Relaxed structures: TaSiC2

In TaSiC2, every Si atom was replaced by V or Nb. Each began in the structure of TaSiC2, and the atoms and the lattice relaxed within its symmetry.

TaVC2 (P-6m2), relaxed in PBEsol (GPAW):
{"group": "P-6m2", "cell": {"a": 3.579, "c": 4.246}, "sites": [["C", "1d", "1/3", "2/3", 0.5], ["C", "1e", "2/3", "1/3", 0], ["Ta", "1c", "1/3", "2/3", 0], ["V", "1f", "2/3", "1/3", 0.5]]}

TaNbC2 (P-6m2), relaxed in PBE (VASP):
{"group": "P-6m2", "cell": {"a": 3.715, "c": 4.45}, "sites": [["C", "1d", "1/3", "2/3", 0.5], ["C", "1e", "2/3", "1/3", 0], ["Nb", "1f", "2/3", "1/3", 0.5], ["Ta", "1c", "1/3", "2/3", 0]]}

TaNbC2 (P-6m2), relaxed in r2SCAN (GPAW):
{"group": "P-6m2", "cell": {"a": 3.686, "c": 4.433}, "sites": [["C", "1d", "1/3", "2/3", 0.5], ["C", "1e", "2/3", "1/3", 0], ["Nb", "1f", "2/3", "1/3", 0.5], ["Ta", "1c", "1/3", "2/3", 0]]}

TaVC2 (P3m1), held on the lattice of TaSiC2, relaxed in PBEsol (GPAW):
{"group": "P3m1", "cell": {"a": 3.197, "c": 5.514}, "sites": [["C", "1a", 0, 0, 0.3546], ["C", "1c", "2/3", "1/3", 0.8877], ["Ta", "1c", "2/3", "1/3", 0.5089], ["V", "1a", 0, 0, 0.9987]]}

TaVC2 (P3m1), held on the lattice of TaSiC2, relaxed in PBE (VASP):
{"group": "P3m1", "cell": {"a": 3.218, "c": 5.556}, "sites": [["C", "1a", 0, 0, 0.3553], ["C", "1c", "2/3", "1/3", 0.8871], ["Ta", "1c", "2/3", "1/3", 0.5088], ["V", "1a", 0, 0, 0.9988]]}
